Relaxed structures: Mg2Cd2SeTe3

In Mg2Cd2SeTe3, every Mg atom was replaced by Be or Zn. Each began in the structure of Mg2Cd2SeTe3, and the atoms and the lattice relaxed within its symmetry.

Be2Cd2SeTe3 (C2), relaxed in r2SCAN:
{"group": "C2", "cell": {"a": 12.966, "b": 6.078, "c": 6.051, "beta": 116.81}, "sites": [["Be", "4c", 0.1183, 0.8866, 0.8841], ["Cd", "4c", 0.1215, 0.361, 0.3632], ["Se", "2a", 0, 0.0725, 0], ["Te", "2b", 0, 0.6786, 0.5], ["Te", "4c", 0.2496, 0.6269, 0.1979]]}
